Relaxed structures: W3Mo2C5

In W3Mo2C5, every Mo atom was replaced by V or Ta. Each began in the structure of W3Mo2C5, and the atoms and the lattice relaxed within its symmetry.

W3Mo2C5 (P-6m2), relaxed in r2SCAN (our DFT code):
{"group": "P-6m2", "cell": {"a": 2.912, "c": 14.151}, "sites": [["C", "1f", "2/3", "1/3", 0.5], ["C", "2i", "2/3", "1/3", 0.1], ["C", "2i", "2/3", "1/3", 0.2999], ["Mo", "2g", 0, 0, 0.1999], ["W", "1a", 0, 0, 0], ["W", "2g", 0, 0, 0.3997]]}

W3Mo2C5 (P-6m2), relaxed in PBEsol (our DFT code):
{"group": "P-6m2", "cell": {"a": 2.896, "c": 14.097}, "sites": [["C", "1f", "2/3", "1/3", 0.5], ["C", "2i", "2/3", "1/3", 0.1001], ["C", "2i", "2/3", "1/3", 0.2996], ["Mo", "2g", 0, 0, 0.1998], ["W", "1a", 0, 0, 0], ["W", "2g", 0, 0, 0.3996]]}

W3Mo2C5 (P-6m2), relaxed in optB86b-vdW (VASP):
{"group": "P-6m2", "cell": {"a": 2.913, "c": 14.19}, "sites": [["C", "1f", "2/3", "1/3", 0.5], ["C", "2i", "2/3", "1/3", 0.1002], ["C", "2i", "2/3", "1/3", 0.2995], ["Mo", "2g", 0, 0, 0.1998], ["W", "1a", 0, 0, 0], ["W", "2g", 0, 0, 0.3996]]}

W3Mo2C5 (P-6m2), relaxed in r2SCAN+SOC (our DFT code):
{"group": "P-6m2", "cell": {"a": 2.911, "c": 14.147}, "sites": [["C", "1f", "2/3", "1/3", 0.5], ["C", "2i", "2/3", "1/3", 0.0999], ["C", "2i", "2/3", "1/3", 0.2999], ["Mo", "2g", 0, 0, 0.1999], ["W", "1a", 0, 0, 0], ["W", "2g", 0, 0, 0.3997]]}

W3Mo2C5 (P-6m2), relaxed in r2SCAN-L (VASP):
{"group": "P-6m2", "cell": {"a": 2.922, "c": 14.212}, "sites": [["C", "1f", "2/3", "1/3", 0.5], ["C", "2i", "2/3", "1/3", 0.1], ["C", "2i", "2/3", "1/3", 0.2997], ["Mo", "2g", 0, 0, 0.1999], ["W", "1a", 0, 0, 0], ["W", "2g", 0, 0, 0.3997]]}

W3Mo2C5 (P-6m2), relaxed in HSE06 (our DFT code):
{"group": "P-6m2", "cell": {"a": 2.895, "c": 14.084}, "sites": [["C", "1f", "2/3", "1/3", 0.5], ["C", "2i", "2/3", "1/3", 0.1003], ["C", "2i", "2/3", "1/3", 0.2993], ["Mo", "2g", 0, 0, 0.1998], ["W", "1a", 0, 0, 0], ["W", "2g", 0, 0, 0.3996]]}

W3Mo2C5 (P-6m2), relaxed in vdW-DF2 (SIESTA):
{"group": "P-6m2", "cell": {"a": 2.982, "c": 14.455}, "sites": [["C", "1f", "2/3", "1/3", 0.5], ["C", "2i", "2/3", "1/3", 0.0997], ["C", "2i", "2/3", "1/3", 0.3002], ["Mo", "2g", 0, 0, 0.1999], ["W", "1a", 0, 0, 0], ["W", "2g", 0, 0, 0.3997]]}

W3V2C5 (P-6m2), relaxed in PBEsol (our DFT code):
{"group": "P-6m2", "cell": {"a": 2.87, "c": 13.767}, "sites": [["C", "1f", "2/3", "1/3", 0.5], ["C", "2i", "2/3", "1/3", 0.1018], ["C", "2i", "2/3", "1/3", 0.2957], ["V", "2g", 0, 0, 0.1983], ["W", "1a", 0, 0, 0], ["W", "2g", 0, 0, 0.3965]]}

W3V2C5 (P-6m2), relaxed in optB86b-vdW (VASP):
{"group": "P-6m2", "cell": {"a": 2.888, "c": 13.853}, "sites": [["C", "1f", "2/3", "1/3", 0.5], ["C", "2i", "2/3", "1/3", 0.102], ["C", "2i", "2/3", "1/3", 0.2956], ["V", "2g", 0, 0, 0.1983], ["W", "1a", 0, 0, 0], ["W", "2g", 0, 0, 0.3965]]}

W3V2C5 (P-6m2), relaxed in r2SCAN+SOC (our DFT code):
{"group": "P-6m2", "cell": {"a": 2.888, "c": 13.791}, "sites": [["C", "1f", "2/3", "1/3", 0.5], ["C", "2i", "2/3", "1/3", 0.1018], ["C", "2i", "2/3", "1/3", 0.2959], ["V", "2g", 0, 0, 0.1983], ["W", "1a", 0, 0, 0], ["W", "2g", 0, 0, 0.3966]]}

W3V2C5 (P-6m2), relaxed in r2SCAN-L (VASP):
{"group": "P-6m2", "cell": {"a": 2.899, "c": 13.86}, "sites": [["C", "1f", "2/3", "1/3", 0.5], ["C", "2i", "2/3", "1/3", 0.102], ["C", "2i", "2/3", "1/3", 0.2957], ["V", "2g", 0, 0, 0.1983], ["W", "1a", 0, 0, 0], ["W", "2g", 0, 0, 0.3965]]}

W3V2C5 (P-6m2), relaxed in HSE06 (our DFT code):
{"group": "P-6m2", "cell": {"a": 2.873, "c": 13.718}, "sites": [["C", "1f", "2/3", "1/3", 0.5], ["C", "2i", "2/3", "1/3", 0.1022], ["C", "2i", "2/3", "1/3", 0.2951], ["V", "2g", 0, 0, 0.1983], ["W", "1a", 0, 0, 0], ["W", "2g", 0, 0, 0.3964]]}

W3Ta2C5 (P-6m2), relaxed in PBEsol (our DFT code):
{"group": "P-6m2", "cell": {"a": 2.942, "c": 14.225}, "sites": [["C", "1f", "2/3", "1/3", 0.5], ["C", "2i", "2/3", "1/3", 0.0965], ["C", "2i", "2/3", "1/3", 0.3052], ["Ta", "2g", 0, 0, 0.2003], ["W", "1a", 0, 0, 0], ["W", "2g", 0, 0, 0.4008]]}

W3Ta2C5 (P-6m2), relaxed in optB86b-vdW (VASP):
{"group": "P-6m2", "cell": {"a": 2.959, "c": 14.318}, "sites": [["C", "1f", "2/3", "1/3", 0.5], ["C", "2i", "2/3", "1/3", 0.0965], ["C", "2i", "2/3", "1/3", 0.3052], ["Ta", "2g", 0, 0, 0.2003], ["W", "1a", 0, 0, 0], ["W", "2g", 0, 0, 0.4008]]}

W3Ta2C5 (P-6m2), relaxed in r2SCAN+SOC (our DFT code):
{"group": "P-6m2", "cell": {"a": 2.958, "c": 14.25}, "sites": [["C", "1f", "2/3", "1/3", 0.5], ["C", "2i", "2/3", "1/3", 0.0965], ["C", "2i", "2/3", "1/3", 0.3052], ["Ta", "2g", 0, 0, 0.2003], ["W", "1a", 0, 0, 0], ["W", "2g", 0, 0, 0.4008]]}

W3Ta2C5 (P-6m2), relaxed in r2SCAN-L (VASP):
{"group": "P-6m2", "cell": {"a": 2.968, "c": 14.331}, "sites": [["C", "1f", "2/3", "1/3", 0.5], ["C", "2i", "2/3", "1/3", 0.0965], ["C", "2i", "2/3", "1/3", 0.3053], ["Ta", "2g", 0, 0, 0.2003], ["W", "1a", 0, 0, 0], ["W", "2g", 0, 0, 0.4008]]}

W3Ta2C5 (P-6m2), relaxed in HSE06 (our DFT code):
{"group": "P-6m2", "cell": {"a": 2.949, "c": 14.2}, "sites": [["C", "1f", "2/3", "1/3", 0.5], ["C", "2i", "2/3", "1/3", 0.0963], ["C", "2i", "2/3", "1/3", 0.3054], ["Ta", "2g", 0, 0, 0.2001], ["W", "1a", 0, 0, 0], ["W", "2g", 0, 0, 0.4007]]}

W3Ta2C5 (P-6m2), relaxed in vdW-DF2 (SIESTA):
{"group": "P-6m2", "cell": {"a": 3.025, "c": 14.558}, "sites": [["C", "1f", "2/3", "1/3", 0.5], ["C", "2i", "2/3", "1/3", 0.0968], ["C", "2i", "2/3", "1/3", 0.3049], ["Ta", "2g", 0, 0, 0.2002], ["W", "1a", 0, 0, 0], ["W", "2g", 0, 0, 0.4006]]}

W3Ta2C5 (P-6m2), held on the lattice of W3Mo2C5, relaxed in r2SCAN (our DFT code):
{"group": "P-6m2", "cell": {"a": 2.912, "c": 14.151}, "sites": [["C", "1f", "2/3", "1/3", 0.5], ["C", "2i", "2/3", "1/3", 0.0966], ["C", "2i", "2/3", "1/3", 0.3051], ["Ta", "2g", 0, 0, 0.2002], ["W", "1a", 0, 0, 0], ["W", "2g", 0, 0, 0.4008]]}

W3Ta2C5 (P-6m2), held on the lattice of W3Mo2C5, relaxed in PBEsol (our DFT code):
{"group": "P-6m2", "cell": {"a": 2.896, "c": 14.097}, "sites": [["C", "1f", "2/3", "1/3", 0.5], ["C", "2i", "2/3", "1/3", 0.0967], ["C", "2i", "2/3", "1/3", 0.3049], ["Ta", "2g", 0, 0, 0.2003], ["W", "1a", 0, 0, 0], ["W", "2g", 0, 0, 0.4008]]}

W3Ta2C5 (P-6m2), held on the lattice of W3Mo2C5, relaxed in optB86b-vdW (VASP):
{"group": "P-6m2", "cell": {"a": 2.913, "c": 14.19}, "sites": [["C", "1f", "2/3", "1/3", 0.5], ["C", "2i", "2/3", "1/3", 0.0967], ["C", "2i", "2/3", "1/3", 0.3049], ["Ta", "2g", 0, 0, 0.2003], ["W", "1a", 0, 0, 0], ["W", "2g", 0, 0, 0.4008]]}

W3Ta2C5 (P-6m2), held on the lattice of W3Mo2C5, relaxed in r2SCAN+SOC (our DFT code):
{"group": "P-6m2", "cell": {"a": 2.911, "c": 14.147}, "sites": [["C", "1f", "2/3", "1/3", 0.5], ["C", "2i", "2/3", "1/3", 0.0966], ["C", "2i", "2/3", "1/3", 0.305], ["Ta", "2g", 0, 0, 0.2003], ["W", "1a", 0, 0, 0], ["W", "2g", 0, 0, 0.4008]]}

W3Ta2C5 (P-6m2), held on the lattice of W3Mo2C5, relaxed in r2SCAN-L (VASP):
{"group": "P-6m2", "cell": {"a": 2.922, "c": 14.212}, "sites": [["C", "1f", "2/3", "1/3", 0.5], ["C", "2i", "2/3", "1/3", 0.0967], ["C", "2i", "2/3", "1/3", 0.305], ["Ta", "2g", 0, 0, 0.2003], ["W", "1a", 0, 0, 0], ["W", "2g", 0, 0, 0.4008]]}

W3Ta2C5 (P-6m2), held on the lattice of W3Mo2C5, relaxed in HSE06 (our DFT code):
{"group": "P-6m2", "cell": {"a": 2.895, "c": 14.084}, "sites": [["C", "1f", "2/3", "1/3", 0.5], ["C", "2i", "2/3", "1/3", 0.0965], ["C", "2i", "2/3", "1/3", 0.3051], ["Ta", "2g", 0, 0, 0.2001], ["W", "1a", 0, 0, 0], ["W", "2g", 0, 0, 0.4007]]}
